Relaxed structures: InAl2NP2

In InAl2NP2, every In atom was replaced by Ga or Sb. Each began in the structure of InAl2NP2, and the atoms and the lattice relaxed within its symmetry.

GaAl2NP2 (I-4m2), held on the lattice of InAl2NP2, relaxed in PBE (VASP):
{"group": "I-4m2", "cell": {"a": 3.763, "c": 15.383}, "sites": [["Al", "4e", 0, 0, 0.3098], ["Ga", "2a", 0, 0, 0], ["N", "2d", 0, 0.5, 0.75], ["P", "4f", 0, 0.5, 0.0953]]}
